Crystal record: Ga4Al2P3Sb2As (Cm)

This crystal was modelled from Ga4Al2P3As3 (Cm; itself made from GaP by substitution) by replacing 66.7% of the As by Sb in an ordered pattern.

How was it computed?
The geometry is from PBE (VASP, 450 eV cutoff) under symmetry constraints. Single-point runs followed with the hybrid HSE06@PBE (GPAW). Values from the machine-learned potential MACE-MPA-0 follow a separate relaxation.

Computing times, on virtual CPUs of a shared server
Method | k-points | One run
PBE (VASP) | 6×6×3 | not given
SCAN (GPAW) | 6×6×3 | 36 min on 8 CPUs
HSE06@PBE (GPAW) | 4×4×2 | 5.2 min on 4 CPUs
MACE-MPA-0 | n/a | under 1 s on 1 CPU
One run is the wall time to compute the 12-atom cell from scratch, at fixed geometry with those k-points, plus any analysis of its bands, orbitals and charges, which differs between methods.

The formation energy's elemental references include orthorhombic P.

Where are the atoms?
The crystal is monoclinic (Cm). Its primitive cell in extended XYZ format, in Å:
12
Lattice="-4.077 0 0 2.0385 -2.0668 7.3009 0 9.7167 -0.0032" pbc="T T T"
Al -2.038 5.899 5.493
Al 0 3.368 3.263
P 0 1.16 2.31
P -2.038 3.691 4.581
P 0 5.051 1.491
Ga 0 -0.614 3.929
Ga -2.038 0.898 1.012
Ga -2.038 6.36 1.683
Ga -2.038 2.185 6.507
Sb 0 0.568 6.305
Sb 0 6.167 7.118
As -2.038 7.674 3.773

What is known of its stability?
At 0 K, MACE-MPA-0 finds no imaginary vibration in a supercell of 24 atoms.

What does the calculation predict?
Property | Method and value
Band gap (eV) | PBE gives 0.40, HSE06@PBE gives 1.05
Formation energy (eV/atom) | PBE gives −0.312, MACE-MPA-0 gives −0.336
Volume per atom (Å³) | PBE gives 24.10, MACE-MPA-0 gives 24.11
Bulk modulus (GPa) | MACE-MPA-0 gives 70
Harmonic-mean electron mass (m_e) | PBE gives 0.066
Harmonic-mean hole mass (m_e) | PBE gives 0.14

In PBE the gap is direct; the valence edge is mainly Sb p and P p.